Relaxed structures: Mg14ZnGa

One point defect at a time was put into Mg14ZnGa: Mg vacancy (next to 12 Mg); Mg vacancy (next to 10 Mg and 2 Zn); Mg vacancy (next to 1 Ga, 10 Mg and 1 Zn). The perfect cell has 48 atoms. Its lattice was held, and the atoms relaxed.

Mg14ZnGa (P-6m2), relaxed in r2SCAN:
{"group": "P-6m2", "cell": {"a": 6.256, "c": 10.052}, "sites": [["Ga", "1f", "2/3", "1/3", 0.5], ["Mg", "2g", 0, 0, 0.2498], ["Mg", "3j", 0.1661, 0.3322, 0], ["Mg", "3k", 0.1661, 0.3323, 0.5], ["Mg", "6n", 0.5028, 0.0057, 0.2489], ["Zn", "1e", "2/3", "1/3", 0]]}

Mg14ZnGa (P-6m2), relaxed in PBEsol:
{"group": "P-6m2", "cell": {"a": 6.253, "c": 10.031}, "sites": [["Ga", "1f", "2/3", "1/3", 0.5], ["Mg", "2g", 0, 0, 0.25], ["Mg", "3j", 0.1661, 0.3321, 0], ["Mg", "3k", 0.1663, 0.3326, 0.5], ["Mg", "6n", 0.5029, 0.0057, 0.2485], ["Zn", "1e", "2/3", "1/3", 0]]}

A neutral Mg vacancy (next to 12 Mg) in Mg14ZnGa (P-6m2), 48-atom cell, relaxed in r2SCAN:
{"group": "P31m", "cell": {"a": 10.836, "c": 10.052}, "sites": [["Ga", "3c", 0, 0.3292, 0.4986], ["Mg", "1a", 0, 0, 0.7499], ["Mg", "2b", "1/3", "2/3", 0.25], ["Mg", "2b", "1/3", "2/3", 0.7502], ["Mg", "3c", 0, 0.4954, 0.7516], ["Mg", "3c", 0, 0.4957, 0.2488], ["Mg", "3c", 0, 0.8363, 0.4965], ["Mg", "3c", 0, 0.8364, 0.0033], ["Mg", "6d", 0.1624, 0.3298, 0.2485], ["Mg", "6d", 0.1642, 0.3325, 0.7513], ["Mg", "6d", 0.1672, 0.6675, 0.4997], ["Mg", "6d", 0.1673, 0.6673, 0.0003], ["Zn", "3c", 0, 0.3295, 0.0011]]}

A neutral Mg vacancy (next to 12 Mg) in Mg14ZnGa (P-6m2), 48-atom cell, relaxed in PBEsol:
{"group": "P31m", "cell": {"a": 10.83, "c": 10.031}, "sites": [["Ga", "3c", 0, 0.3298, 0.501], ["Mg", "1a", 0, 0, 0.2504], ["Mg", "2b", "1/3", "2/3", 0.25], ["Mg", "2b", "1/3", "2/3", 0.7498], ["Mg", "3c", 0, 0.4953, 0.2481], ["Mg", "3c", 0, 0.4956, 0.7514], ["Mg", "3c", 0, 0.8366, 0.5043], ["Mg", "3c", 0, 0.8369, 0.9963], ["Mg", "6d", 0.162, 0.3294, 0.7517], ["Mg", "6d", 0.164, 0.3323, 0.2485], ["Mg", "6d", 0.1669, 0.6674, 0.5002], ["Mg", "6d", 0.1672, 0.6673, 0.9997], ["Zn", "3c", 0, 0.33, 0.999]]}

A neutral Mg vacancy (next to 10 Mg and 2 Zn) in Mg14ZnGa (P-6m2), 48-atom cell, relaxed in r2SCAN:
{"group": "Amm2", "cell": {"a": 10.052, "b": 18.768, "c": 10.836}, "sites": [["Ga", "2b", 0.5, 0, 0.3309], ["Ga", "4e", 0.5, 0.166, 0.8336], ["Mg", "2b", 0.5, 0, 0.8325], ["Mg", "4c", 0.2497, 0, 0.1683], ["Mg", "4c", 0.2502, 0, 0.6674], ["Mg", "4d", 0, 0.0825, 0.0829], ["Mg", "4d", 0, 0.0828, 0.5988], ["Mg", "4d", 0, 0.1651, 0.3351], ["Mg", "4d", 0, 0.2492, 0.0833], ["Mg", "4e", 0.5, 0.0828, 0.5827], ["Mg", "4e", 0.5, 0.0843, 0.0777], ["Mg", "4e", 0.5, 0.1652, 0.3317], ["Mg", "4e", 0.5, 0.25, 0.5839], ["Mg", "8f", 0.2381, 0.0835, 0.9105], ["Mg", "8f", 0.2466, 0.0814, 0.4167], ["Mg", "8f", 0.2497, 0.1658, 0.1657], ["Mg", "8f", 0.25, 0.1673, 0.6695], ["Mg", "8f", 0.2501, 0.2484, 0.9147], ["Zn", "2a", 0, 0, 0.3365], ["Zn", "4d", 0, 0.1725, 0.8343]]}

A neutral Mg vacancy (next to 10 Mg and 2 Zn) in Mg14ZnGa (P-6m2), 48-atom cell, relaxed in PBEsol:
{"group": "Amm2", "cell": {"a": 10.031, "b": 18.759, "c": 10.83}, "sites": [["Ga", "2b", 0.5, 0, 0.0026], ["Ga", "4e", 0.5, 0.1658, 0.5], ["Mg", "2b", 0.5, 0, 0.5009], ["Mg", "4c", 0.25, 0, 0.165], ["Mg", "4c", 0.2505, 0, 0.6661], ["Mg", "4d", 0, 0.0824, 0.2498], ["Mg", "4d", 0, 0.0828, 0.7323], ["Mg", "4d", 0, 0.1652, 0.9979], ["Mg", "4d", 0, 0.2492, 0.2496], ["Mg", "4e", 0.5, 0.0829, 0.7509], ["Mg", "4e", 0.5, 0.0842, 0.2565], ["Mg", "4e", 0.5, 0.1652, 0.0018], ["Mg", "4e", 0.5, 0.2499, 0.2499], ["Mg", "8f", 0.2359, 0.0833, 0.4236], ["Mg", "8f", 0.2459, 0.0814, 0.9166], ["Mg", "8f", 0.2499, 0.1657, 0.1678], ["Mg", "8f", 0.2499, 0.2483, 0.4187], ["Mg", "8f", 0.2502, 0.1675, 0.6639], ["Zn", "2a", 0, 0, 0.997], ["Zn", "4d", 0, 0.1728, 0.4987]]}

A neutral Mg vacancy (next to 1 Ga, 10 Mg and 1 Zn) in Mg14ZnGa (P-6m2), 48-atom cell, relaxed in r2SCAN:
47
Lattice="0 0 -10.0515 9.384 -5.4179 0 -9.384 -5.4179 0" pbc="T T T"
Mg 1.516 -9.849 -9.978
Mg -3.118 -7.224 -10.045
Mg 3.032 -7.224 -9.978
Mg -4.702 -4.509 -10.042
Mg -1.559 -4.524 -10.045
Mg -4.688 -8.118 -7.554
Mg -1.384 -8.137 -7.556
Mg 0.099 -5.568 -7.556
Mg 6.273 -5.46 -7.552
Mg -1.57 -2.717 -7.554
Mg 1.609 -2.703 -7.552
Mg -6.255 -5.439 -7.548
Mg -3.095 -5.437 -7.542
Mg 3.155 -5.417 -7.539
Mg -4.673 -2.699 -7.548
Mg 0.013 -0.024 -7.539
Mg 1.527 -9.862 -5.09
Mg 3.048 -7.227 -5.09
Ga -6.251 -7.216 -5.023
Mg -3.119 -7.224 -5.036
Ga -0.022 -7.211 -4.984
Mg -4.706 -4.507 -5.026
Mg -1.56 -4.523 -5.036
Mg 1.569 -4.515 -5.027
Mg 4.684 -4.535 -5.022
Mg 7.822 -4.519 -5.027
Ga -3.132 -1.814 -5.023
Mg 0.014 -1.789 -5.022
Mg 0.009 -10.823 -2.511
Mg -4.726 -8.106 -2.499
Mg -1.547 -8.104 -2.508
Mg 1.523 -8.103 -2.498
Mg 4.69 -8.089 -2.491
Mg 6.26 -5.451 -2.502
Mg -6.29 -5.435 -2.491
Mg -3.149 -5.406 -2.509
Mg -0.012 -5.444 -2.508
Mg 3.122 -5.432 -2.511
Mg -1.599 -2.69 -2.499
Mg 1.595 -2.696 -2.502
Zn -0.042 -7.2 -0.063
Zn -6.251 -7.226 0.001
Mg 1.568 -4.513 -0.003
Mg 4.685 -4.544 -0.004
Mg 7.82 -4.519 -0.003
Zn -3.124 -1.81 0.001
Mg 0.022 -1.785 -0.004

A neutral Mg vacancy (next to 1 Ga, 10 Mg and 1 Zn) in Mg14ZnGa (P-6m2), 48-atom cell, relaxed in PBEsol:
47
Lattice="0 0 -10.0309 9.3794 -5.4152 0 -9.3794 -5.4152 0" pbc="T T T"
Mg -3.115 -7.22 -10.024
Mg -4.701 -4.506 -10.022
Mg -1.558 -4.523 -10.024
Mg 1.509 -9.832 -9.946
Mg 3.016 -7.221 -9.946
Mg -4.683 -8.113 -7.54
Mg -1.366 -8.137 -7.546
Mg 0.111 -5.579 -7.546
Mg 6.271 -5.46 -7.538
Mg -6.252 -5.435 -7.536
Mg -3.091 -5.436 -7.525
Mg 3.156 -5.414 -7.521
Mg -4.672 -2.699 -7.536
Mg -1.568 -2.718 -7.54
Mg 1.611 -2.701 -7.538
Mg 0.014 -0.027 -7.521
Mg 1.525 -9.852 -5.086
Mg 3.042 -7.226 -5.086
Ga -6.249 -7.21 -5.011
Mg -3.116 -7.221 -5.027
Ga -0.021 -7.208 -4.976
Mg -4.705 -4.504 -5.015
Mg -1.557 -4.521 -5.027
Mg 1.567 -4.508 -5.016
Mg 4.684 -4.53 -5.01
Mg 7.815 -4.518 -5.016
Ga -3.134 -1.813 -5.011
Mg 0.012 -1.791 -5.01
Mg 0.01 -10.817 -2.508
Mg -4.724 -8.1 -2.49
Mg -1.546 -8.1 -2.5
Mg 1.522 -8.099 -2.491
Mg 4.685 -8.083 -2.481
Mg 6.257 -5.45 -2.497
Mg -6.29 -5.431 -2.481
Mg -3.147 -5.403 -2.506
Mg -0.011 -5.442 -2.5
Mg 3.119 -5.431 -2.508
Mg -1.601 -2.689 -2.49
Mg 1.596 -2.694 -2.497
Zn -0.044 -7.195 -0.065
Zn -6.248 -7.221 -0.001
Mg 1.569 -4.503 -0.005
Mg 4.684 -4.545 -0.004
Mg 7.811 -4.523 -0.005
Zn -3.123 -1.809 -0.001
Mg 0.025 -1.784 -0.004
